Relaxed structures: AlB2N3

Biaxial strain was applied to AlB2N3 in the (001) plane. Positive strain is tensile. The atoms and the rest of the lattice relaxed, so that the only stress is the imposed one.

AlB2N3 (P-4m2), relaxed in OFR2 (VASP):
{"group": "P-4m2", "cell": {"a": 2.72, "c": 11.92}, "sites": [["Al", "2g", 0, 0.5, 0.8988], ["B", "2g", 0, 0.5, 0.2773], ["B", "2g", 0, 0.5, 0.574], ["N", "1a", 0, 0, 0], ["N", "1c", 0.5, 0.5, 0.5], ["N", "2e", 0, 0, 0.352], ["N", "2f", 0.5, 0.5, 0.2039]]}

AlB2N3 (P-4m2), relaxed in r2SCAN+D3(BJ) (VASP):
{"group": "P-4m2", "cell": {"a": 2.703, "c": 11.839}, "sites": [["Al", "2g", 0, 0.5, 0.8988], ["B", "2g", 0, 0.5, 0.2773], ["B", "2g", 0, 0.5, 0.574], ["N", "1a", 0, 0, 0], ["N", "1c", 0.5, 0.5, 0.5], ["N", "2e", 0, 0, 0.352], ["N", "2f", 0.5, 0.5, 0.2037]]}

AlB2N3 (P-4m2), +0.5% biaxial strain in the (001) plane, relaxed in HSE06 (VASP):
{"group": "P-4m2", "cell": {"a": 2.713, "c": 11.809}, "sites": [["Al", "2g", 0, 0.5, 0.8984], ["B", "2g", 0, 0.5, 0.2779], ["B", "2g", 0, 0.5, 0.5738], ["N", "1a", 0, 0, 0], ["N", "1c", 0.5, 0.5, 0.5], ["N", "2e", 0, 0, 0.3524], ["N", "2f", 0.5, 0.5, 0.2045]]}

AlB2N3 (P-4m2), +0.5% biaxial strain in the (001) plane, relaxed in PBEsol (VASP):
{"group": "P-4m2", "cell": {"a": 2.719, "c": 11.852}, "sites": [["Al", "2g", 0, 0.5, 0.8981], ["B", "2g", 0, 0.5, 0.2782], ["B", "2g", 0, 0.5, 0.5737], ["N", "1a", 0, 0, 0], ["N", "1c", 0.5, 0.5, 0.5], ["N", "2e", 0, 0, 0.3527], ["N", "2f", 0.5, 0.5, 0.2053]]}

AlB2N3 (P-4m2), +0.5% biaxial strain in the (001) plane, relaxed in r2SCAN (VASP):
{"group": "P-4m2", "cell": {"a": 2.724, "c": 11.835}, "sites": [["Al", "2g", 0, 0.5, 0.8988], ["B", "2g", 0, 0.5, 0.2772], ["B", "2g", 0, 0.5, 0.5741], ["N", "1a", 0, 0, 0], ["N", "1c", 0.5, 0.5, 0.5], ["N", "2e", 0, 0, 0.3519], ["N", "2f", 0.5, 0.5, 0.2035]]}

AlB2N3 (P-4m2), +0.5% biaxial strain in the (001) plane, relaxed in OFR2 (VASP):
{"group": "P-4m2", "cell": {"a": 2.734, "c": 11.887}, "sites": [["Al", "2g", 0, 0.5, 0.8988], ["B", "2g", 0, 0.5, 0.2773], ["B", "2g", 0, 0.5, 0.574], ["N", "1a", 0, 0, 0], ["N", "1c", 0.5, 0.5, 0.5], ["N", "2e", 0, 0, 0.352], ["N", "2f", 0.5, 0.5, 0.2038]]}

AlB2N3 (P-4m2), +0.5% biaxial strain in the (001) plane, relaxed in r2SCAN+D3(BJ) (VASP):
{"group": "P-4m2", "cell": {"a": 2.716, "c": 11.807}, "sites": [["Al", "2g", 0, 0.5, 0.8988], ["B", "2g", 0, 0.5, 0.2773], ["B", "2g", 0, 0.5, 0.574], ["N", "1a", 0, 0, 0], ["N", "1c", 0.5, 0.5, 0.5], ["N", "2e", 0, 0, 0.352], ["N", "2f", 0.5, 0.5, 0.2037]]}

AlB2N3 (P-4m2), +1% biaxial strain in the (001) plane, relaxed in HSE06 (VASP):
{"group": "P-4m2", "cell": {"a": 2.726, "c": 11.777}, "sites": [["Al", "2g", 0, 0.5, 0.8984], ["B", "2g", 0, 0.5, 0.2779], ["B", "2g", 0, 0.5, 0.5739], ["N", "1a", 0, 0, 0], ["N", "1c", 0.5, 0.5, 0.5], ["N", "2e", 0, 0, 0.3524], ["N", "2f", 0.5, 0.5, 0.2045]]}

AlB2N3 (P-4m2), +1% biaxial strain in the (001) plane, relaxed in PBEsol (VASP):
{"group": "P-4m2", "cell": {"a": 2.733, "c": 11.818}, "sites": [["Al", "2g", 0, 0.5, 0.8981], ["B", "2g", 0, 0.5, 0.2782], ["B", "2g", 0, 0.5, 0.5737], ["N", "1a", 0, 0, 0], ["N", "1c", 0.5, 0.5, 0.5], ["N", "2e", 0, 0, 0.3527], ["N", "2f", 0.5, 0.5, 0.2052]]}

AlB2N3 (P-4m2), +1% biaxial strain in the (001) plane, relaxed in r2SCAN (VASP):
{"group": "P-4m2", "cell": {"a": 2.737, "c": 11.803}, "sites": [["Al", "2g", 0, 0.5, 0.8989], ["B", "2g", 0, 0.5, 0.2772], ["B", "2g", 0, 0.5, 0.5741], ["N", "1a", 0, 0, 0], ["N", "1c", 0.5, 0.5, 0.5], ["N", "2e", 0, 0, 0.3519], ["N", "2f", 0.5, 0.5, 0.2035]]}

AlB2N3 (P-4m2), +1% biaxial strain in the (001) plane, relaxed in OFR2 (VASP):
{"group": "P-4m2", "cell": {"a": 2.747, "c": 11.854}, "sites": [["Al", "2g", 0, 0.5, 0.8988], ["B", "2g", 0, 0.5, 0.2772], ["B", "2g", 0, 0.5, 0.5741], ["N", "1a", 0, 0, 0], ["N", "1c", 0.5, 0.5, 0.5], ["N", "2e", 0, 0, 0.352], ["N", "2f", 0.5, 0.5, 0.2037]]}

AlB2N3 (P-4m2), +1% biaxial strain in the (001) plane, relaxed in r2SCAN+D3(BJ) (VASP):
{"group": "P-4m2", "cell": {"a": 2.73, "c": 11.775}, "sites": [["Al", "2g", 0, 0.5, 0.8988], ["B", "2g", 0, 0.5, 0.2772], ["B", "2g", 0, 0.5, 0.5741], ["N", "1a", 0, 0, 0], ["N", "1c", 0.5, 0.5, 0.5], ["N", "2e", 0, 0, 0.352], ["N", "2f", 0.5, 0.5, 0.2036]]}

AlB2N3 (P-4m2), +1.5% biaxial strain in the (001) plane, relaxed in HSE06 (VASP):
{"group": "P-4m2", "cell": {"a": 2.74, "c": 11.744}, "sites": [["Al", "2g", 0, 0.5, 0.8984], ["B", "2g", 0, 0.5, 0.2779], ["B", "2g", 0, 0.5, 0.5739], ["N", "1a", 0, 0, 0], ["N", "1c", 0.5, 0.5, 0.5], ["N", "2e", 0, 0, 0.3523], ["N", "2f", 0.5, 0.5, 0.2044]]}

AlB2N3 (P-4m2), +1.5% biaxial strain in the (001) plane, relaxed in PBEsol (VASP):
{"group": "P-4m2", "cell": {"a": 2.746, "c": 11.784}, "sites": [["Al", "2g", 0, 0.5, 0.8981], ["B", "2g", 0, 0.5, 0.2782], ["B", "2g", 0, 0.5, 0.5737], ["N", "1a", 0, 0, 0], ["N", "1c", 0.5, 0.5, 0.5], ["N", "2e", 0, 0, 0.3527], ["N", "2f", 0.5, 0.5, 0.2051]]}

AlB2N3 (P-4m2), +1.5% biaxial strain in the (001) plane, relaxed in r2SCAN (VASP):
{"group": "P-4m2", "cell": {"a": 2.751, "c": 11.771}, "sites": [["Al", "2g", 0, 0.5, 0.8989], ["B", "2g", 0, 0.5, 0.2771], ["B", "2g", 0, 0.5, 0.5741], ["N", "1a", 0, 0, 0], ["N", "1c", 0.5, 0.5, 0.5], ["N", "2e", 0, 0, 0.3519], ["N", "2f", 0.5, 0.5, 0.2034]]}

AlB2N3 (P-4m2), +1.5% biaxial strain in the (001) plane, relaxed in OFR2 (VASP):
{"group": "P-4m2", "cell": {"a": 2.761, "c": 11.821}, "sites": [["Al", "2g", 0, 0.5, 0.8988], ["B", "2g", 0, 0.5, 0.2772], ["B", "2g", 0, 0.5, 0.5741], ["N", "1a", 0, 0, 0], ["N", "1c", 0.5, 0.5, 0.5], ["N", "2e", 0, 0, 0.352], ["N", "2f", 0.5, 0.5, 0.2036]]}

AlB2N3 (P-4m2), +1.5% biaxial strain in the (001) plane, relaxed in r2SCAN+D3(BJ) (VASP):
{"group": "P-4m2", "cell": {"a": 2.743, "c": 11.742}, "sites": [["Al", "2g", 0, 0.5, 0.8988], ["B", "2g", 0, 0.5, 0.2772], ["B", "2g", 0, 0.5, 0.5741], ["N", "1a", 0, 0, 0], ["N", "1c", 0.5, 0.5, 0.5], ["N", "2e", 0, 0, 0.352], ["N", "2f", 0.5, 0.5, 0.2035]]}

AlB2N3 (P-4m2), +1.5% biaxial strain in the (001) plane, other dimensions held, relaxed in HSE06 (VASP):
{"group": "P-4m2", "cell": {"a": 2.74, "c": 11.841}, "sites": [["Al", "2g", 0, 0.5, 0.8984], ["B", "2g", 0, 0.5, 0.2778], ["B", "2g", 0, 0.5, 0.5739], ["N", "1a", 0, 0, 0], ["N", "1c", 0.5, 0.5, 0.5], ["N", "2e", 0, 0, 0.3523], ["N", "2f", 0.5, 0.5, 0.2043]]}

AlB2N3 (P-4m2), +1.5% biaxial strain in the (001) plane, other dimensions held, relaxed in PBEsol (VASP):
{"group": "P-4m2", "cell": {"a": 2.746, "c": 11.885}, "sites": [["Al", "2g", 0, 0.5, 0.8982], ["B", "2g", 0, 0.5, 0.2781], ["B", "2g", 0, 0.5, 0.5737], ["N", "1a", 0, 0, 0], ["N", "1c", 0.5, 0.5, 0.5], ["N", "2e", 0, 0, 0.3526], ["N", "2f", 0.5, 0.5, 0.205]]}

AlB2N3 (P-4m2), +1.5% biaxial strain in the (001) plane, other dimensions held, relaxed in r2SCAN (VASP):
{"group": "P-4m2", "cell": {"a": 2.751, "c": 11.867}, "sites": [["Al", "2g", 0, 0.5, 0.8989], ["B", "2g", 0, 0.5, 0.277], ["B", "2g", 0, 0.5, 0.5741], ["N", "1a", 0, 0, 0], ["N", "1c", 0.5, 0.5, 0.5], ["N", "2e", 0, 0, 0.3518], ["N", "2f", 0.5, 0.5, 0.2033]]}

AlB2N3 (P-4m2), +1.5% biaxial strain in the (001) plane, other dimensions held, relaxed in OFR2 (VASP):
{"group": "P-4m2", "cell": {"a": 2.761, "c": 11.92}, "sites": [["Al", "2g", 0, 0.5, 0.8989], ["B", "2g", 0, 0.5, 0.2771], ["B", "2g", 0, 0.5, 0.5741], ["N", "1a", 0, 0, 0], ["N", "1c", 0.5, 0.5, 0.5], ["N", "2e", 0, 0, 0.3519], ["N", "2f", 0.5, 0.5, 0.2035]]}

AlB2N3 (P-4m2), +1.5% biaxial strain in the (001) plane, other dimensions held, relaxed in r2SCAN+D3(BJ) (VASP):
{"group": "P-4m2", "cell": {"a": 2.743, "c": 11.839}, "sites": [["Al", "2g", 0, 0.5, 0.8989], ["B", "2g", 0, 0.5, 0.2771], ["B", "2g", 0, 0.5, 0.5741], ["N", "1a", 0, 0, 0], ["N", "1c", 0.5, 0.5, 0.5], ["N", "2e", 0, 0, 0.3519], ["N", "2f", 0.5, 0.5, 0.2034]]}
